Relaxed structures: Ge7Si9

In Ge7Si9, one Si atom in 18 (site 5 of 9) was replaced by Al or P. All runs used one cell of 32 atoms, in which the atoms and the lattice relaxed.

Ge7Si9 (Pm), relaxed in PBEsol (GPAW):
{"group": "Pm", "cell": {"a": 7.833, "b": 3.926, "c": 11.739, "beta": 109.48}, "sites": [["Ge", "1a", 0.123, 0, 0.25], ["Ge", "1a", 0.3139, 0, 0.1206], ["Ge", "1a", 0.8758, 0, 0.7513], ["Ge", "1b", 0.0051, 0.5, 0.5028], ["Ge", "1b", 0.4978, 0.5, 0.5027], ["Ge", "1b", 0.6869, 0.5, 0.3731], ["Ge", "1b", 0.7478, 0.5, 0], ["Si", "1a", 0.0679, 0, 0.628], ["Si", "1a", 0.3753, 0, 0.7511], ["Si", "1a", 0.5603, 0, 0.6282], ["Si", "1a", 0.6261, 0, 0.2479], ["Si", "1a", 0.8094, 0, 0.1257], ["Si", "1b", 0.1875, 0.5, 0.375], ["Si", "1b", 0.2491, 0.5, 0.995], ["Si", "1b", 0.4337, 0.5, 0.8718], ["Si", "1b", 0.9403, 0.5, 0.8768]]}

Al substituting for Si (site 5 of 9) in Ge7Si9 (Pm), 1 in 18, relaxed in PBEsol (GPAW):
32
Lattice="0 7.8295 0 7.8716 -3.9147 0.0039 -3.9413 0 -11.1304" pbc="T T T"
Ge 1.919 -1.957 -11.116
Ge 1.97 1.957 -11.103
Si -1.958 5.872 -11.083
Al -1.952 1.957 -11.04
Si 3.962 1.957 -9.762
Si 3.88 -1.957 -9.74
Si 0.041 1.957 -9.662
Si -0.038 5.872 -9.709
Si 0.022 -0.005 -8.345
Ge 3.908 -0.002 -8.346
Si 0.022 3.92 -8.345
Ge 3.908 3.916 -8.346
Si -1.942 0.003 -7.025
Si 1.932 -0.002 -6.958
Si -1.942 3.912 -7.025
Si 1.932 3.917 -6.958
Ge -1.923 1.957 -5.624
Ge 1.926 1.957 -5.559
Ge -1.954 5.872 -5.629
Ge 1.958 5.872 -5.558
Ge 3.978 -1.957 -4.173
Si -0.02 1.957 -4.164
Ge 3.942 1.957 -4.156
Si -0.03 5.872 -4.209
Ge -0.03 -0.021 -2.784
Si 3.962 -0.014 -2.76
Ge -0.03 3.935 -2.784
Si 3.962 3.928 -2.76
Ge 1.991 -0.021 -1.399
Si 5.871 0.005 -1.384
Ge 1.991 3.936 -1.399
Si 5.871 3.91 -1.384

P substituting for Si (site 5 of 9) in Ge7Si9 (Pm), 1 in 18, relaxed in PBEsol (GPAW):
32
Lattice="0 7.9064 0 7.8203 -3.9532 0.0081 -3.9214 0 -10.9618" pbc="T T T"
P -1.946 1.977 -10.916
Si -1.953 5.93 -10.863
Si 3.947 -1.977 -9.613
Si -0.052 1.977 -9.559
Si 3.899 1.977 -9.589
Si -0.013 5.93 -9.538
Si -0.033 0.002 -8.249
Ge 3.927 -0.002 -8.236
Si -0.033 3.951 -8.249
Ge 3.927 3.955 -8.236
Si -1.929 -0.002 -6.862
Si 1.911 -0.001 -6.915
Si -1.929 3.956 -6.862
Si 1.911 3.955 -6.915
Ge -1.941 1.977 -5.496
Ge 1.931 1.977 -5.543
Ge -1.916 5.93 -5.493
Ge 1.908 5.93 -5.539
Ge 3.874 -1.977 -4.069
Si 0.009 1.977 -4.116
Ge 3.899 1.977 -4.085
Si 0.017 5.93 -4.083
Ge -0.017 0.013 -2.737
Si 3.925 0.009 -2.709
Ge -0.017 3.941 -2.737
Si 3.925 3.944 -2.709
Si 5.835 -0.001 -1.369
Si 5.835 3.954 -1.369
Ge 1.979 -0.039 -1.301
Ge 1.979 3.992 -1.301
Ge 5.866 -1.977 -0.005
Ge 5.837 1.977 -0.006
